Relaxed structures: In4P2AsSb

One point defect at a time was put into In4P2AsSb: As-on-In antisite (next to 2 P and 2 Sb); In vacancy (next to 2 As and 2 P); In-on-Sb antisite. The perfect cell has 32 atoms. Its lattice was held, and the atoms relaxed.

In4P2AsSb (Amm2), relaxed in r2SCAN:
{"group": "Amm2", "cell": {"a": 4.322, "b": 8.658, "c": 12.265}, "sites": [["As", "2b", 0.5, 0, 0.9997], ["In", "2a", 0, 0, 0.1277], ["In", "2a", 0, 0, 0.6389], ["In", "4e", 0.5, 0.2413, 0.867], ["P", "4d", 0, 0.2491, 0.25], ["Sb", "2b", 0.5, 0, 0.4996]]}

A neutral As-on-In antisite (next to 2 P and 2 Sb) in In4P2AsSb (Amm2), 32-atom cell, relaxed in r2SCAN:
{"group": "Imm2", "cell": {"a": 8.658, "b": 17.289, "c": 12.265}, "sites": [["As", "2a", 0, 0, 0.3531], ["As", "4d", 0, 0.1245, 0.0035], ["As", "4d", 0, 0.3745, 0.0013], ["In", "2a", 0, 0, 0.8749], ["In", "2b", 0, 0.5, 0.3625], ["In", "2b", 0, 0.5, 0.875], ["In", "4d", 0, 0.2475, 0.358], ["In", "4d", 0, 0.249, 0.8741], ["In", "8e", 0.2419, 0.3761, 0.1328], ["In", "8e", 0.2441, 0.124, 0.1347], ["P", "4c", 0.2401, 0.5, 0.7522], ["P", "4c", 0.2481, 0, 0.7513], ["P", "8e", 0.2463, 0.2497, 0.749], ["Sb", "4d", 0, 0.1189, 0.4951], ["Sb", "4d", 0, 0.3726, 0.4988]]}

A neutral As-on-In antisite (next to 2 P and 2 Sb) in In4P2AsSb (Amm2), 32-atom cell, relaxed in PBE:
{"group": "Imm2", "cell": {"a": 8.749, "b": 17.474, "c": 12.397}, "sites": [["As", "2a", 0, 0, 0.3541], ["As", "4d", 0, 0.1246, 0.0029], ["As", "4d", 0, 0.3747, 0.0007], ["In", "2a", 0, 0, 0.8742], ["In", "2b", 0, 0.5, 0.3626], ["In", "2b", 0, 0.5, 0.8737], ["In", "4d", 0, 0.2478, 0.3584], ["In", "4d", 0, 0.2491, 0.8733], ["In", "8e", 0.2415, 0.3762, 0.133], ["In", "8e", 0.2435, 0.1242, 0.1348], ["P", "4c", 0.2428, 0.5, 0.7524], ["P", "4c", 0.2485, 0, 0.7512], ["P", "8e", 0.2468, 0.2496, 0.749], ["Sb", "4d", 0, 0.1192, 0.4956], ["Sb", "4d", 0, 0.3729, 0.4995]]}

A neutral In vacancy (next to 2 As and 2 P) in In4P2AsSb (Amm2), 32-atom cell, relaxed in r2SCAN:
{"group": "Imm2", "cell": {"a": 8.658, "b": 17.289, "c": 12.265}, "sites": [["As", "4d", 0, 0.1103, 0.9897], ["As", "4d", 0, 0.3736, 0.9976], ["In", "2a", 0, 0, 0.361], ["In", "2b", 0, 0.5, 0.3482], ["In", "2b", 0, 0.5, 0.8708], ["In", "4d", 0, 0.2427, 0.8781], ["In", "4d", 0, 0.253, 0.3599], ["In", "8e", 0.2274, 0.1263, 0.131], ["In", "8e", 0.2361, 0.3795, 0.1369], ["P", "4c", 0.2392, 0, 0.7566], ["P", "4c", 0.2497, 0.5, 0.7487], ["P", "8e", 0.2481, 0.2483, 0.7499], ["Sb", "4d", 0, 0.1266, 0.5032], ["Sb", "4d", 0, 0.3787, 0.5044]]}

A neutral In vacancy (next to 2 As and 2 P) in In4P2AsSb (Amm2), 32-atom cell, relaxed in PBE:
{"group": "Imm2", "cell": {"a": 8.749, "b": 17.474, "c": 12.397}, "sites": [["As", "4d", 0, 0.1086, 0.9889], ["As", "4d", 0, 0.3735, 0.9973], ["In", "2a", 0, 0, 0.3609], ["In", "2b", 0, 0.5, 0.3454], ["In", "2b", 0, 0.5, 0.8704], ["In", "4d", 0, 0.242, 0.8787], ["In", "4d", 0, 0.2535, 0.3596], ["In", "8e", 0.2263, 0.1266, 0.1314], ["In", "8e", 0.2356, 0.3799, 0.1372], ["P", "4c", 0.2375, 0, 0.7573], ["P", "4c", 0.2499, 0.5, 0.7486], ["P", "8e", 0.248, 0.2481, 0.7499], ["Sb", "4d", 0, 0.1268, 0.5034], ["Sb", "4d", 0, 0.3795, 0.5046]]}

A neutral In-on-Sb antisite in In4P2AsSb (Amm2), 32-atom cell, spin-polarized, relaxed in r2SCAN:
{"group": "Imm2", "cell": {"a": 8.658, "b": 17.289, "c": 12.265}, "sites": [["As", "2a", 0, 0, 0.001], ["As", "2b", 0, 0.5, 0.0038], ["As", "4d", 0, 0.2512, 0.0017], ["In", "2a", 0, 0, 0.508], ["In", "4c", 0.243, 0.5, 0.1409], ["In", "4c", 0.246, 0, 0.1291], ["In", "4d", 0, 0.1137, 0.346], ["In", "4d", 0, 0.126, 0.8748], ["In", "4d", 0, 0.3679, 0.367], ["In", "4d", 0, 0.3759, 0.8731], ["In", "8e", 0.243, 0.2526, 0.1326], ["P", "8e", 0.2432, 0.3747, 0.7446], ["P", "8e", 0.2488, 0.3737, 0.2555], ["Sb", "2b", 0, 0.5, 0.4945], ["Sb", "4d", 0, 0.2361, 0.4984]]}

A neutral In-on-Sb antisite in In4P2AsSb (Amm2), 32-atom cell, spin-polarized, relaxed in PBE:
{"group": "Imm2", "cell": {"a": 8.749, "b": 17.474, "c": 12.397}, "sites": [["As", "2a", 0, 0, 0.001], ["As", "2b", 0, 0.5, 0.0036], ["As", "4d", 0, 0.2513, 0.0018], ["In", "2a", 0, 0, 0.5086], ["In", "4c", 0.2422, 0.5, 0.1417], ["In", "4c", 0.2464, 0, 0.1291], ["In", "4d", 0, 0.1134, 0.3454], ["In", "4d", 0, 0.1261, 0.8747], ["In", "4d", 0, 0.3676, 0.3671], ["In", "4d", 0, 0.3759, 0.8726], ["In", "8e", 0.2433, 0.2526, 0.1327], ["P", "8e", 0.2432, 0.3747, 0.7444], ["P", "8e", 0.2487, 0.3736, 0.2557], ["Sb", "2b", 0, 0.5, 0.4941], ["Sb", "4d", 0, 0.2356, 0.4984]]}
